Relaxed structures: PbF2

In PbF2, every Pb atom was replaced by Ge, Sr or Ba. Each began in the structure of PbF2, and the atoms and the lattice relaxed within its symmetry.

PbF2 (Pnma), relaxed in PBE (SIESTA):
{"group": "Pnma", "cell": {"a": 6.479, "b": 3.908, "c": 7.754}, "sites": [["F", "4c", 0.0201, 0.75, 0.6549], ["F", "4c", 0.1415, 0.75, 0.0715], ["Pb", "4c", 0.2437, 0.75, 0.395]]}

GeF2 (Pnma), unstable to distortion according to a learned potential, relaxed in PBEsol (our DFT code) (doubtful):
{"group": "Pnma", "cell": {"a": 6.451, "b": 3.455, "c": 8.212}, "sites": [["F", "4c", 0.0483, 0.75, 0.6192], ["F", "4c", 0.1529, 0.75, 0.0473], ["Ge", "4c", 0.2298, 0.75, 0.4386]]}

GeF2 (Pnma), unstable to distortion according to a learned potential, relaxed in PBE (SIESTA) (doubtful: it relaxed to a cell whose proportions differ from the given one's by over 8%):
{"group": "Pnma", "cell": {"a": 6.282, "b": 3.563, "c": 7.787}, "sites": [["F", "4c", 0.0342, 0.75, 0.6313], ["F", "4c", 0.1475, 0.75, 0.0573], ["Ge", "4c", 0.234, 0.75, 0.4296]]}

SrF2 (Pnma), relaxed in PBE (SIESTA):
{"group": "Pnma", "cell": {"a": 6.332, "b": 3.834, "c": 7.482}, "sites": [["F", "4c", 0.0222, 0.75, 0.6664], ["F", "4c", 0.1426, 0.75, 0.0742], ["Sr", "4c", 0.2491, 0.25, 0.8897]]}

BaF2 (Pnma), relaxed in PBE (SIESTA):
{"group": "Pnma", "cell": {"a": 6.722, "b": 4.087, "c": 7.944}, "sites": [["Ba", "4c", 0.2492, 0.25, 0.8886], ["F", "4c", 0.0267, 0.75, 0.6696], ["F", "4c", 0.1426, 0.75, 0.0725]]}

BaF2 (Pnma), held on the lattice of PbF2, relaxed in PBEsol (our DFT code):
{"group": "Pnma", "cell": {"a": 6.408, "b": 3.864, "c": 7.664}, "sites": [["Ba", "4c", 0.2483, 0.75, 0.3798], ["F", "4c", 0.0375, 0.75, 0.6757], ["F", "4c", 0.1425, 0.75, 0.0663]]}

BaF2 (Pnma), held on the lattice of PbF2, relaxed in PBE (SIESTA):
{"group": "Pnma", "cell": {"a": 6.479, "b": 3.908, "c": 7.757}, "sites": [["Ba", "4c", 0.2487, 0.75, 0.382], ["F", "4c", 0.0364, 0.75, 0.6772], ["F", "4c", 0.1434, 0.75, 0.0685]]}
